Relaxed structures: PtTe

In PtTe, one Pt atom in 16 was replaced by Li, Mn or Sb. All runs used one cell of 32 atoms, in which the atoms and the lattice relaxed.

Li substituting for Pt in PtTe (P63/mmc), 1 in 16, relaxed in r2SCAN (VASP):
{"group": "P-3m1", "cell": {"a": 8.462, "c": 11.324}, "sites": [["Li", "1a", 0, 0, 0], ["Pt", "1b", 0, 0, 0.5], ["Pt", "2c", 0, 0, 0.2368], ["Pt", "3e", 0, 0.5, 0], ["Pt", "3f", 0, 0.5, 0.5], ["Pt", "6i", 0.001, 0.5005, 0.7479], ["Te", "2d", "1/3", "2/3", 0.1173], ["Te", "2d", "1/3", "2/3", 0.6062], ["Te", "6i", 0.1646, 0.3293, 0.3684], ["Te", "6i", 0.1709, 0.3417, 0.8677]]}

Li substituting for Pt in PtTe (P63/mmc), 1 in 16, relaxed in PBEsol (VASP):
{"group": "P-3m1", "cell": {"a": 8.437, "c": 11.099}, "sites": [["Li", "1a", 0, 0, 0], ["Pt", "1b", 0, 0, 0.5], ["Pt", "2c", 0, 0, 0.2401], ["Pt", "3e", 0, 0.5, 0], ["Pt", "3f", 0, 0.5, 0.5], ["Pt", "6i", 0.0019, 0.5009, 0.7487], ["Te", "2d", "1/3", "2/3", 0.1203], ["Te", "2d", "1/3", "2/3", 0.6121], ["Te", "6i", 0.1656, 0.3312, 0.3706], ["Te", "6i", 0.1698, 0.3397, 0.8691]]}

Mn substituting for Pt in PtTe (P63/mmc), 1 in 16, spin-polarized, relaxed in r2SCAN (VASP):
{"group": "P-3m1", "cell": {"a": 8.504, "c": 11.24}, "sites": [["Mn", "1a", 0, 0, 0], ["Pt", "1b", 0, 0, 0.5], ["Pt", "2c", 0, 0, 0.2388], ["Pt", "3e", 0, 0.5, 0], ["Pt", "3f", 0, 0.5, 0.5], ["Pt", "6i", 0.0045, 0.5022, 0.2512], ["Te", "2d", "1/3", "2/3", 0.1207], ["Te", "2d", "1/3", "2/3", 0.6092], ["Te", "6i", 0.1652, 0.3303, 0.3705], ["Te", "6i", 0.1711, 0.3422, 0.8706]]}

Mn substituting for Pt in PtTe (P63/mmc), 1 in 16, spin-polarized, relaxed in PBEsol (VASP):
{"group": "P-3m1", "cell": {"a": 8.457, "c": 11.038}, "sites": [["Mn", "1a", 0, 0, 0], ["Pt", "1b", 0, 0, 0.5], ["Pt", "2c", 0, 0, 0.241], ["Pt", "3e", 0, 0.5, 0], ["Pt", "3f", 0, 0.5, 0.5], ["Pt", "6i", 0.0012, 0.5006, 0.2504], ["Te", "2d", "1/3", "2/3", 0.1238], ["Te", "2d", "1/3", "2/3", 0.6181], ["Te", "6i", 0.1658, 0.3315, 0.3731], ["Te", "6i", 0.1683, 0.3367, 0.8745]]}

Sb substituting for Pt in PtTe (P63/mmc), 1 in 16, relaxed in r2SCAN (VASP):
{"group": "P-3m1", "cell": {"a": 8.547, "c": 11.353}, "sites": [["Pt", "1b", 0, 0, 0.5], ["Pt", "2c", 0, 0, 0.2512], ["Pt", "3e", 0, 0.5, 0], ["Pt", "3f", 0, 0.5, 0.5], ["Pt", "6i", 0.0047, 0.5023, 0.2525], ["Sb", "1a", 0, 0, 0], ["Te", "2d", "1/3", "2/3", 0.1172], ["Te", "2d", "1/3", "2/3", 0.6056], ["Te", "6i", 0.1666, 0.3333, 0.372], ["Te", "6i", 0.1761, 0.3522, 0.8622]]}

Sb substituting for Pt in PtTe (P63/mmc), 1 in 16, relaxed in PBEsol (VASP):
{"group": "P-3m1", "cell": {"a": 8.512, "c": 11.17}, "sites": [["Pt", "1b", 0, 0, 0.5], ["Pt", "2c", 0, 0, 0.251], ["Pt", "3e", 0, 0.5, 0], ["Pt", "3f", 0, 0.5, 0.5], ["Pt", "6i", 0.0035, 0.5018, 0.2524], ["Sb", "1a", 0, 0, 0], ["Te", "2d", "1/3", "2/3", 0.1204], ["Te", "2d", "1/3", "2/3", 0.6097], ["Te", "6i", 0.1667, 0.3334, 0.3733], ["Te", "6i", 0.1763, 0.3527, 0.8632]]}
